Tetragonal Nb5In from first principles

The starting structure is a calculated one from the Alexandria database (agm003299147).

r2SCAN: meta-GGA DFT (our DFT code), gave the structure
HSE06: hybrid DFT (our DFT code), at the r2SCAN geometry
PBEsol: plane-wave DFT (our DFT code), relaxed for itself
HSEsol+SOC: hybrid DFT (our DFT code), at the r2SCAN geometry

Computing times, on virtual CPUs of a shared AMD EPYC server
Method | k-points | One run
r2SCAN (our DFT code) | 11×11×4 | 42 s on 1 CPU
r2SCAN (VASP) | 11×11×4 | not given
PBEsol (our DFT code) | 11×11×4 | 27 s on 1 CPU
r2SCAN+rVV10 (our DFT code) | 11×11×4 | 42 s on 1 CPU
HSE06 (our DFT code) | 10×10×4 | 40 s on 6 CPUs
HSEsol+SOC (our DFT code) | 10×10×4 | 2.1 min on 16 CPUs
One run is the wall time to compute the 6-atom cell from scratch, at fixed geometry with those k-points, plus any analysis of its bands, orbitals and charges, which differs between methods.

HSE06 tends to make a metal's bands too wide and its moments too large, so a GGA is often nearer to measurement. HSEsol+SOC tends to make a metal's bands too wide and its moments too large, so a GGA is often nearer to measurement. HSEsol is HSE06's screened hybrid on PBEsol in place of PBE. The density of states is a broadened average over interpolated bands, and can be 20% or more from the value at the Fermi level itself.

Formation energy (eV/atom): r2SCAN gives −0.045, PBEsol gives −0.020
Volume per atom (Å³): r2SCAN gives 18.60, PBEsol gives 18.08
Bulk modulus (GPa): PBEsol gives 166
Density of states at E_F (states/eV per atom): r2SCAN gives 0.76, HSE06 gives 0.64, PBEsol gives 0.77, HSEsol+SOC gives 0.63
Shear modulus (GPa): PBEsol gives 51
Debye temperature from elasticity (K): PBEsol gives 307
Highest phonon at Γ (cm⁻¹): PBEsol gives 223

It has no band gap in r2SCAN, and the states at the Fermi level are mainly Nb d. It has none in HSE06 or HSEsol+SOC either.

At 0 K, PBEsol finds no imaginary vibration at the zone centre.

The crystal is tetragonal (P4/mmm). Its primitive cell in JSON:
{"lattice_angstrom": [[3.418, 0.0, 0.0], [0.0, 3.418, 0.0], [0.0, 0.0, 9.5501]], "species": ["Nb", "Nb", "Nb", "Nb", "Nb", "In"], "fractional": [[0.0, 0.0, 0.0], [0.0, 0.0, 0.3216], [0.0, 0.0, 0.6784], [0.5, 0.5, 0.1697], [0.5, 0.5, 0.8303], [0.5, 0.5, 0.5]]}